Orthorhombic RhCrO2S2 from first principles

The starting structure is that of RhO2 (P4_2/mnm), with half of the Rh replaced by Cr and half of the O replaced by S in one ordered arrangement.

PBEsol: plane-wave DFT (GPAW), gave the structure
MACE-MPA-0: machine-learned potential, relaxed for itself

Computing times, on virtual CPUs of a shared server
Method | k-points | One run
PBEsol (GPAW) | 7×7×11 | 1.9 min on 8 CPUs
TPSS (VASP) | 7×7×11 | not given
MACE-MPA-0 | n/a | under 1 s on 1 CPU
One run is the wall time to compute the 6-atom cell from scratch, at fixed geometry with those k-points, plus any analysis of its bands, orbitals and charges, which differs between methods.

A machine-learned potential finds that this structure, once disturbed, distorts and gains at least 140 meV per atom. The density of states is a broadened average over interpolated bands, and can be 20% or more from the value at the Fermi level itself. Bulk RhCrO2S2 was computed with parallel spins. At its relaxed geometry under PBEsol, one antiparallel start ends about 50 meV per magnetic atom higher, and no other order was tried.

The crystal is orthorhombic (Cmmm). Its primitive cell in POSCAR format:
RhCrO2S2
1.0
3.9658 -3.12 0
3.9658 3.12 0
0 0 3.1753
O S Cr Rh
2 2 1 1
Direct
0.6809 0.3191 0
0.3191 0.6809 0
0.2086 0.2086 0.5
0.7914 0.7914 0.5
0.5 0.5 0.5
0 0 0

Property | PBEsol | MACE-MPA-0
Spin moment per atom (μB) | 0.33 | n/a
Volume per atom (Å³) | 13.10 | 14.14
Density of states at E_F (states/eV per atom) | 0.51 | n/a

It has no band gap in PBEsol, and the states at the Fermi level are mainly Cr d and S p.

At 0 K, MACE-MPA-0 finds it unstable, with imaginary vibration at the zone centre (down to 173i cm⁻¹).